Relaxed structures: Ge7Si

In Ge7Si, every Ge atom was replaced by Sn or Pb. Each began in the structure of Ge7Si, and the atoms and the lattice relaxed within its symmetry.

Ge7Si (P-43m), relaxed in rSCAN (VASP):
{"group": "P-43m", "cell": {"a": 5.644}, "sites": [["Ge", "3c", 0, 0.5, 0.5], ["Ge", "4e", 0.2471, 0.2471, 0.7529], ["Si", "1a", 0, 0, 0]]}

Sn7Si (P-43m), relaxed in r2SCAN (VASP):
{"group": "P-43m", "cell": {"a": 6.425}, "sites": [["Si", "1a", 0, 0, 0], ["Sn", "3c", 0, 0.5, 0.5], ["Sn", "4e", 0.239, 0.239, 0.761]]}

Pb7Si (P-43m), unstable to distortion according to a learned potential, relaxed in PBEsol (Quantum ESPRESSO):
{"group": "P-43m", "cell": {"a": 6.722}, "sites": [["Pb", "3c", 0, 0.5, 0.5], ["Pb", "4e", 0.2345, 0.2345, 0.7655], ["Si", "1a", 0, 0, 0]]}

Pb7Si (P-43m), unstable to distortion according to a learned potential, relaxed in rSCAN (VASP):
{"group": "P-43m", "cell": {"a": 6.783}, "sites": [["Pb", "3c", 0, 0.5, 0.5], ["Pb", "4e", 0.2344, 0.2344, 0.7656], ["Si", "1a", 0, 0, 0]]}
